Relaxed structures: Cs2RuCl6

A uniaxial stress strained Cs2RuCl6 along [001]. Positive strain is tensile. The atoms and the rest of the lattice relaxed, so that the only stress is the imposed one.

Cs2RuCl6 (Fm-3m), -0.75% uniaxial strain along [001], spin-polarized, relaxed in PBEsol (GPAW):
{"group": "I4/mmm", "cell": {"a": 7.152, "c": 10.013}, "sites": [["Cl", "4e", 0, 0, 0.2319], ["Cl", "8h", 0.2297, 0.2297, 0], ["Cs", "4d", 0, 0.5, 0.25], ["Ru", "2a", 0, 0, 0]]}

Cs2RuCl6 (Fm-3m), +0.75% uniaxial strain along [001], spin-polarized, relaxed in PBEsol (GPAW):
{"group": "I4/mmm", "cell": {"a": 7.117, "c": 10.165}, "sites": [["Cl", "4e", 0, 0, 0.2286], ["Cl", "8h", 0.2308, 0.2308, 0], ["Cs", "4d", 0, 0.5, 0.25], ["Ru", "2a", 0, 0, 0]]}

Cs2RuCl6 (Fm-3m), +1.5% uniaxial strain along [001], spin-polarized, relaxed in PBEsol (GPAW):
{"group": "I4/mmm", "cell": {"a": 7.101, "c": 10.24}, "sites": [["Cl", "4e", 0, 0, 0.2271], ["Cl", "8h", 0.2312, 0.2312, 0], ["Cs", "4d", 0, 0.5, 0.25], ["Ru", "2a", 0, 0, 0]]}

Cs2RuCl6 (Fm-3m), +1.5% uniaxial strain along [001], other dimensions held, spin-polarized, relaxed in PBEsol (GPAW):
{"group": "I4/mmm", "cell": {"a": 7.134, "c": 10.24}, "sites": [["Cl", "4e", 0, 0, 0.2271], ["Cl", "8h", 0.2302, 0.2302, 0], ["Cs", "4d", 0, 0.5, 0.25], ["Ru", "2a", 0, 0, 0]]}
